Relaxed structures: PbNbNO2

Hydrostatic pressure was applied to PbNbNO2. The atoms and the lattice relaxed at each pressure.

PbNbNO2 (P4/mmm), unstable to distortion according to a learned potential, relaxed in LDA (Quantum ESPRESSO):
{"group": "P4/mmm", "cell": {"a": 3.971, "c": 4.103}, "sites": [["N", "1c", 0.5, 0.5, 0], ["Nb", "1d", 0.5, 0.5, 0.5], ["O", "2e", 0, 0.5, 0.5], ["Pb", "1a", 0, 0, 0]]}

PbNbNO2 (P4/mmm), at 3 GPa, relaxed in r2SCAN (VASP):
{"group": "P4/mmm", "cell": {"a": 4.006, "c": 4.112}, "sites": [["N", "1c", 0.5, 0.5, 0], ["Nb", "1d", 0.5, 0.5, 0.5], ["O", "2e", 0, 0.5, 0.5], ["Pb", "1a", 0, 0, 0]]}

PbNbNO2 (P4/mmm), at 3 GPa, relaxed in PBEsol (VASP):
{"group": "P4/mmm", "cell": {"a": 3.98, "c": 4.109}, "sites": [["N", "1c", 0.5, 0.5, 0], ["Nb", "1d", 0.5, 0.5, 0.5], ["O", "2e", 0, 0.5, 0.5], ["Pb", "1a", 0, 0, 0]]}

PbNbNO2 (P4/mmm), at 3 GPa, relaxed in LDA (Quantum ESPRESSO):
{"group": "P4/mmm", "cell": {"a": 3.953, "c": 4.083}, "sites": [["N", "1c", 0.5, 0.5, 0], ["Nb", "1d", 0.5, 0.5, 0.5], ["O", "2e", 0, 0.5, 0.5], ["Pb", "1a", 0, 0, 0]]}

PbNbNO2 (P4/mmm), at 6 GPa, relaxed in r2SCAN (VASP):
{"group": "P4/mmm", "cell": {"a": 3.988, "c": 4.094}, "sites": [["N", "1c", 0.5, 0.5, 0], ["Nb", "1d", 0.5, 0.5, 0.5], ["O", "2e", 0, 0.5, 0.5], ["Pb", "1a", 0, 0, 0]]}

PbNbNO2 (P4/mmm), at 6 GPa, relaxed in PBEsol (VASP):
{"group": "P4/mmm", "cell": {"a": 3.962, "c": 4.09}, "sites": [["N", "1c", 0.5, 0.5, 0], ["Nb", "1d", 0.5, 0.5, 0.5], ["O", "2e", 0, 0.5, 0.5], ["Pb", "1a", 0, 0, 0]]}

PbNbNO2 (P4/mmm), at 6 GPa, relaxed in LDA (Quantum ESPRESSO):
{"group": "P4/mmm", "cell": {"a": 3.937, "c": 4.065}, "sites": [["N", "1c", 0.5, 0.5, 0], ["Nb", "1d", 0.5, 0.5, 0.5], ["O", "2e", 0, 0.5, 0.5], ["Pb", "1a", 0, 0, 0]]}

PbNbNO2 (P4/mmm), at 12 GPa, relaxed in r2SCAN (VASP):
{"group": "P4/mmm", "cell": {"a": 3.955, "c": 4.06}, "sites": [["N", "1c", 0.5, 0.5, 0], ["Nb", "1d", 0.5, 0.5, 0.5], ["O", "2e", 0, 0.5, 0.5], ["Pb", "1a", 0, 0, 0]]}

PbNbNO2 (P4/mmm), at 12 GPa, relaxed in PBEsol (VASP):
{"group": "P4/mmm", "cell": {"a": 3.93, "c": 4.055}, "sites": [["N", "1c", 0.5, 0.5, 0], ["Nb", "1d", 0.5, 0.5, 0.5], ["O", "2e", 0, 0.5, 0.5], ["Pb", "1a", 0, 0, 0]]}

PbNbNO2 (P4/mmm), at 12 GPa, relaxed in LDA (Quantum ESPRESSO):
{"group": "P4/mmm", "cell": {"a": 3.907, "c": 4.032}, "sites": [["N", "1c", 0.5, 0.5, 0], ["Nb", "1d", 0.5, 0.5, 0.5], ["O", "2e", 0, 0.5, 0.5], ["Pb", "1a", 0, 0, 0]]}
